Relaxed structures: SrSn2Te3

In SrSn2Te3, one Sn atom in 8 (6-fold site) was replaced by Ge, In or Bi. All runs used one cell of 24 atoms, in which the atoms and the lattice relaxed.

SrSn2Te3 (Pmc21), relaxed in r2SCAN:
{"group": "Pmc2_1", "cell": {"a": 4.353, "b": 11.89, "c": 7.98}, "sites": [["Sn", "2a", 0, 0.1822, 0.0416], ["Sn", "2b", 0.5, 0.4927, 0.0075], ["Sr", "2a", 0, 0.1244, 0.4953], ["Te", "2a", 0, 0.3741, 0.8144], ["Te", "2b", 0.5, 0.0647, 0.8095], ["Te", "2b", 0.5, 0.294, 0.2926]]}

Ge substituting for Sn (6-fold site) in SrSn2Te3 (Pmc21), 1 in 8, relaxed in r2SCAN:
24
Lattice="-8.6784 0 0 4.3392 0.0294 7.9804 0 11.8046 0.0447" pbc="T T T"
Sn -2.17 5.947 0.027
Sn -6.509 5.98 0.063
Sn -4.343 9.619 0.362
Sn 0.004 9.619 0.362
Te -2.17 8.367 2.347
Te -6.509 0.745 2.476
Te -2.17 0.834 2.477
Te -6.509 8.219 2.466
Te -4.425 4.514 2.58
Te 0.085 4.514 2.58
Ge -6.509 5.818 3.967
Sr -4.34 10.337 3.998
Sr 0.001 10.337 3.998
Sn -2.17 5.884 4.084
Sn -4.355 2.191 4.342
Sn 0.016 2.191 4.342
Te -2.17 3.491 6.334
Te 2.17 3.497 6.333
Te -4.346 7.405 6.495
Te 0.007 7.405 6.495
Te 2.17 11.038 6.542
Te -2.17 11.075 6.479
Sr -4.337 1.489 7.951
Sr -0.002 1.489 7.951

Ge substituting for Sn (6-fold site) in SrSn2Te3 (Pmc21), 1 in 8, relaxed in PBEsol:
24
Lattice="-8.5501 0 0 4.275 0.0271 7.7807 0 11.5841 0.041" pbc="T T T"
Sn -6.413 5.886 0.137
Sn -2.138 5.867 0.132
Sn -4.302 9.504 0.368
Sn 0.027 9.504 0.368
Te -2.138 8.212 2.252
Te -6.413 0.661 2.375
Te -2.138 0.729 2.387
Te -6.413 8.076 2.37
Te -4.353 4.411 2.476
Te 0.078 4.411 2.476
Sr -4.281 10.107 3.914
Sr 0.006 10.107 3.914
Ge 2.138 5.65 3.971
Sn -2.138 5.764 4.071
Sn -4.286 2.069 4.234
Sn 0.011 2.069 4.234
Te -2.138 3.416 6.14
Te 2.138 3.464 6.109
Te -4.293 7.276 6.283
Te 0.018 7.276 6.283
Te -2.138 10.946 6.289
Te 2.138 10.915 6.344
Sr -4.281 1.507 7.757
Sr 0.006 1.507 7.757

In substituting for Sn (6-fold site) in SrSn2Te3 (Pmc21), 1 in 8, relaxed in r2SCAN:
24
Lattice="-8.734 0 0 4.367 0.0108 7.8799 0 11.8764 0.0165" pbc="T T T"
Sn -6.551 6.043 0.117
Sn -2.184 6.04 0.074
Sn -4.38 9.711 0.35
Sn 0.013 9.711 0.35
Te -2.184 8.372 2.311
Te -2.184 0.721 2.446
Te -4.331 4.425 2.413
Te -0.036 4.425 2.413
Te -6.551 8.392 2.363
Te -6.551 0.762 2.451
Sr -4.362 10.383 3.948
Sr -0.005 10.383 3.948
Sn -2.184 5.8 3.991
In 2.184 5.825 4.015
Sn -4.364 2.171 4.243
Sn -0.003 2.171 4.243
Te 2.184 3.544 6.21
Te -2.184 3.527 6.279
Te -4.351 7.438 6.402
Te -0.016 7.438 6.402
Te -2.184 11.141 6.417
Te 2.184 11.148 6.415
Sr -4.374 1.537 7.859
Sr 0.007 1.537 7.859

In substituting for Sn (6-fold site) in SrSn2Te3 (Pmc21), 1 in 8, relaxed in PBEsol:
24
Lattice="-8.6024 0 0 4.3012 0.0073 7.7077 0 11.6363 0.0112" pbc="T T T"
Sr -4.293 1.521 0.008
Sr -0.008 1.521 0.008
Sn -2.151 5.89 0.148
Sn -6.452 5.913 0.187
Sn -4.315 9.572 0.334
Sn 0.014 9.572 0.334
Te -2.151 8.212 2.228
Te -4.278 4.348 2.313
Te -0.023 4.348 2.313
Te -6.452 8.226 2.27
Te -2.151 0.629 2.368
Te -6.452 0.662 2.368
Sr -4.297 10.14 3.874
Sr -0.004 10.14 3.874
Sn -2.151 5.706 3.981
In 2.151 5.747 4.016
Sn -4.3 2.074 4.16
Sn -0.001 2.074 4.16
Te -2.151 3.436 6.106
Te 2.151 3.437 6.058
Te -4.287 7.275 6.208
Te -0.015 7.275 6.208
Te -2.151 10.994 6.242
Te 2.151 10.994 6.237

Bi substituting for Sn (6-fold site) in SrSn2Te3 (Pmc21), 1 in 8, spin-polarized, relaxed in r2SCAN:
24
Lattice="-8.7112 0 0 4.3556 0.0394 7.949 0 11.9057 0.0594" pbc="T T T"
Sn -6.533 6.031 0.056
Sn -2.178 6.03 0.092
Sn -4.311 9.744 0.406
Sn -0.045 9.744 0.406
Te -4.355 4.42 2.418
Te 0 4.42 2.418
Te -6.533 8.432 2.444
Te -2.178 8.41 2.353
Te -2.178 0.746 2.468
Te -6.533 0.752 2.504
Sn -2.178 5.791 3.993
Sr -4.339 10.409 4.05
Sr -0.017 10.409 4.05
Bi 2.178 5.998 4.194
Sn -4.352 2.175 4.266
Sn -0.004 2.175 4.266
Te -2.178 3.567 6.331
Te 2.178 3.551 6.3
Te -4.362 7.507 6.462
Te 0.007 7.507 6.462
Te -2.178 11.214 6.512
Te 2.178 11.193 6.537
Sr -4.346 1.554 7.933
Sr -0.01 1.554 7.933

Bi substituting for Sn (6-fold site) in SrSn2Te3 (Pmc21), 1 in 8, spin-polarized, relaxed in PBEsol:
24
Lattice="-8.588 0 0 4.294 0.0306 7.7804 0 11.6435 0.0462" pbc="T T T"
Sr -8.574 1.503 0.017
Sr -4.308 1.503 0.017
Sn -6.441 5.905 0.15
Sn -2.147 5.895 0.169
Sn -4.275 9.577 0.371
Sn -0.019 9.577 0.371
Te -4.28 4.355 2.332
Te -0.014 4.355 2.332
Te -6.441 8.228 2.329
Te -2.147 8.242 2.262
Te -6.441 0.652 2.419
Te -2.147 0.662 2.393
Sn -2.147 5.734 4.028
Sr -4.287 10.153 3.96
Sr -0.007 10.153 3.96
Bi 2.147 5.812 4.14
Sn -4.272 2.08 4.198
Sn -0.022 2.08 4.198
Te 2.147 3.442 6.157
Te -2.147 3.461 6.16
Te -4.287 7.304 6.245
Te -0.007 7.304 6.245
Te -2.147 11.034 6.326
Te 2.147 11.015 6.359
